Relaxed structures: CuAl3

Films of CuAl3 with (11-20) faces were cut to different thicknesses. Each has the bulk's composition, and bare surfaces. Indices refer to the conventional cell of the ordered crystal (R-3m). On the cubic axes of the simpler crystal in which Al and Cu aren't told apart, (11-20) is of the type {110}. The in-plane lattice was held at the bulk's, and all atoms relaxed.

The (11-20) surface of CuAl3 (R-3m), 4.2 Å film, relaxed in r2SCAN:
24
Lattice="17.3868 0.0004 0 -0.4502 4.8242 0 0 0 15.8028" pbc="T T F"
Al 8.693 0 6.484
Al 3.968 1.211 6.487
Al 10.845 1.829 6.483
Al -0.225 2.412 6.459
Al 6.092 2.995 6.483
Al 12.969 3.614 6.487
Cu 15.294 0.594 6.665
Cu 1.643 4.231 6.665
Al 0 0 7.901
Al 6.309 0.598 7.901
Al 13.182 1.21 7.901
Cu 1.883 1.842 7.901
Al 8.468 2.412 7.901
Cu 15.054 2.983 7.901
Al 3.755 3.614 7.901
Al 10.628 4.227 7.901
Cu 15.294 0.594 9.138
Cu 1.643 4.231 9.138
Al 8.693 0 9.319
Al 3.968 1.211 9.316
Al 10.845 1.829 9.32
Al -0.225 2.412 9.344
Al 6.092 2.995 9.32
Al 12.969 3.614 9.316

The (11-20) surface of CuAl3 (R-3m), 4.2 Å film, relaxed in PBEsol:
24
Lattice="17.3654 -0.0079 0 -0.4519 4.843 0 0 0 15.8028" pbc="T T F"
Al -0.226 2.422 6.439
Al 8.683 -0.004 6.471
Al 3.93 1.166 6.472
Al 10.843 1.859 6.47
Al 6.07 2.976 6.47
Al 12.984 3.669 6.472
Cu 15.285 0.629 6.671
Cu 1.629 4.206 6.671
Al 0 0 7.901
Al 6.285 0.571 7.901
Al 13.184 1.258 7.901
Cu 1.865 1.813 7.901
Al 8.457 2.418 7.901
Cu 15.048 3.022 7.901
Al 3.73 3.577 7.901
Al 10.628 4.264 7.901
Cu 15.285 0.629 9.132
Cu 1.629 4.206 9.132
Al 8.683 -0.004 9.332
Al 3.93 1.166 9.33
Al 10.843 1.859 9.333
Al 6.07 2.976 9.333
Al 12.984 3.669 9.33
Al -0.226 2.422 9.364

The (11-20) surface of CuAl3 (R-3m), 5.6 Å film, relaxed in r2SCAN:
32
Lattice="17.3868 0.0004 0 -0.4502 4.8242 0 0 0 17.2043" pbc="T T F"
Al 8.693 0 6.524
Al 4.014 1.123 6.525
Al 10.781 1.878 6.505
Al 6.155 2.947 6.505
Al 12.923 3.702 6.525
Al -0.225 2.412 6.639
Cu 15.234 0.69 6.839
Cu 1.703 4.135 6.839
Al 0 0 7.773
Cu 1.913 1.735 7.756
Cu 15.024 3.09 7.756
Al 6.343 0.554 7.877
Al 13.133 1.323 7.878
Al 8.468 2.412 7.888
Al 3.803 3.501 7.878
Al 10.593 4.271 7.877
Al 8.693 0 9.316
Al 4.029 1.089 9.327
Al 10.818 1.859 9.328
Al 6.118 2.966 9.328
Al 12.908 3.735 9.327
Cu 15.249 0.677 9.448
Al -0.225 2.412 9.431
Cu 1.688 4.147 9.448
Cu 1.928 1.723 10.365
Cu 15.009 3.102 10.365
Al 0 0 10.565
Al 6.38 0.535 10.699
Al 13.148 1.289 10.68
Al 8.468 2.412 10.681
Al 3.789 3.535 10.68
Al 10.556 4.29 10.699

The (11-20) surface of CuAl3 (R-3m), 5.6 Å film, relaxed in PBEsol:
32
Lattice="17.3654 -0.0079 0 -0.4519 4.843 0 0 0 17.2043" pbc="T T F"
Al 8.683 -0.004 6.503
Al 3.993 1.062 6.509
Al 10.77 1.91 6.475
Al 6.143 2.925 6.475
Al 12.921 3.773 6.509
Al -0.226 2.422 6.628
Cu 15.222 0.714 6.865
Cu 1.691 4.121 6.865
Cu 1.906 1.714 7.749
Cu 15.008 3.121 7.749
Al 0 0 7.775
Al 6.336 0.522 7.87
Al 13.121 1.378 7.876
Al 8.457 2.418 7.882
Al 3.792 3.457 7.876
Al 10.577 4.313 7.87
Al 8.683 -0.004 9.322
Al 4.018 1.035 9.328
Al 10.803 1.891 9.334
Al 6.11 2.944 9.334
Al 12.895 3.8 9.328
Al -0.226 2.422 9.43
Cu 15.234 0.7 9.456
Cu 1.68 4.136 9.456
Cu 1.917 1.7 10.339
Cu 14.996 3.135 10.339
Al 0 0 10.576
Al 6.369 0.504 10.729
Al 13.147 1.351 10.695
Al 8.457 2.418 10.701
Al 3.767 3.484 10.695
Al 10.544 4.331 10.729

The (11-20) surface of CuAl3 (R-3m), 7.0 Å film, relaxed in r2SCAN:
40
Lattice="17.3868 0.0004 0 -0.4502 4.8242 0 0 0 18.6057" pbc="T T F"
Al 8.693 0 6.538
Al 3.976 1.073 6.524
Al 10.79 1.871 6.532
Al -0.225 2.412 6.528
Al 6.147 2.954 6.532
Al 12.961 3.752 6.524
Cu 15.27 0.669 6.788
Cu 1.667 4.156 6.788
Al 0 0 7.852
Al 6.318 0.536 7.895
Al 13.165 1.325 7.871
Cu 1.894 1.758 7.854
Al 8.468 2.412 7.915
Cu 15.043 3.067 7.854
Al 3.772 3.5 7.871
Al 10.618 4.289 7.895
Al 8.693 0 9.303
Cu 15.29 0.71 9.303
Al 3.939 1.075 9.303
Al 10.843 1.872 9.303
Al -0.225 2.412 9.303
Al 6.093 2.953 9.303
Al 12.997 3.75 9.303
Cu 1.647 4.115 9.303
Al 6.318 0.536 10.711
Al 13.165 1.325 10.735
Al 8.468 2.412 10.69
Al 3.772 3.5 10.735
Al 10.618 4.289 10.711
Al 0 0 10.754
Cu 1.894 1.758 10.752
Cu 15.043 3.067 10.752
Cu 15.27 0.669 11.818
Cu 1.667 4.156 11.818
Al 8.693 0 12.068
Al 3.976 1.073 12.082
Al 10.79 1.871 12.073
Al -0.225 2.412 12.078
Al 6.147 2.954 12.073
Al 12.961 3.752 12.082

The (11-20) surface of CuAl3 (R-3m), 7.0 Å film, relaxed in PBEsol:
40
Lattice="17.3654 -0.0079 0 -0.4519 4.843 0 0 0 18.6057" pbc="T T F"
Al 8.683 -0.004 6.518
Al 3.939 1.039 6.511
Al 10.79 1.889 6.511
Al -0.226 2.422 6.515
Al 6.123 2.946 6.511
Al 12.974 3.797 6.511
Cu 15.263 0.691 6.798
Cu 1.651 4.144 6.798
Al 0 0 7.849
Al 6.297 0.521 7.881
Al 13.164 1.357 7.868
Cu 1.879 1.743 7.863
Al 8.457 2.418 7.901
Cu 15.035 3.093 7.863
Al 3.749 3.478 7.868
Al 10.616 4.314 7.881
Al 8.683 -0.004 9.303
Cu 15.277 0.718 9.303
Al 3.921 1.046 9.303
Al 10.831 1.886 9.303
Al -0.226 2.422 9.303
Al 6.083 2.949 9.303
Al 12.992 3.789 9.303
Cu 1.637 4.117 9.303
Al 6.297 0.521 10.725
Al 13.164 1.357 10.738
Cu 1.879 1.743 10.743
Al 8.457 2.418 10.705
Cu 15.035 3.093 10.743
Al 3.749 3.478 10.738
Al 10.616 4.314 10.725
Al 0 0 10.757
Cu 15.263 0.691 11.808
Cu 1.651 4.144 11.808
Al 8.683 -0.004 12.088
Al 3.939 1.039 12.095
Al 10.79 1.889 12.095
Al -0.226 2.422 12.091
Al 6.123 2.946 12.095
Al 12.974 3.797 12.095
